Relaxed structures: HfNBr

Sheets with different numbers of (0001) layers were taken from layered HfNBr, stacked as in the bulk. Indices refer to the conventional cell of the ordered crystal (R-3m). Each sheet stands free in vacuum, and its atoms and in-plane lattice relaxed.

A sheet of HfNBr (R-3m), 1 layer, relaxed in PBE+D3(BJ) (VASP):
6
Lattice="3.5996 0 0 -1.7998 3.1173 0 0 0 19.532" pbc="T T F"
Br 0 2.078 6.492
Hf 1.8 1.039 8.475
N 0 0 8.903
N 1.8 1.039 10.629
Hf 0 0 11.057
Br 0 2.078 13.04

A sheet of HfNBr (R-3m), 2 layers, relaxed in PBE+D3(BJ) (VASP):
12
Lattice="3.5992 0 0 -1.7996 3.117 0 0 0 29.277" pbc="T T F"
Br 0 2.078 6.487
Hf 1.8 1.039 8.469
N 0 0 8.897
N 1.8 1.039 10.624
Hf 0 0 11.051
Br 0 2.078 13.028
Br 0 0 16.249
Hf 0 2.078 18.226
N 1.8 1.039 18.653
N 0 2.078 20.38
Hf 1.8 1.039 20.808
Br 0 0 22.79

A sheet of HfNBr (R-3m), 3 layers, relaxed in PBE+D3(BJ) (VASP):
18
Lattice="3.599 0 0 -1.7995 3.1169 0 0 0 39.022" pbc="T T F"
Br 0 2.078 6.489
Hf 1.8 1.039 8.472
N 0 0 8.9
N 1.8 1.039 10.626
Hf 0 0 11.054
Br 0 2.078 13.03
Br 0 0 16.245
Hf 0 2.078 18.221
N 1.8 1.039 18.648
N 0 2.078 20.374
Hf 1.8 1.039 20.801
Br 0 0 22.777
Br 1.8 1.039 25.992
Hf 0 0 27.968
N 0 2.078 28.396
N 0 0 30.122
Hf 0 2.078 30.55
Br 1.8 1.039 32.533
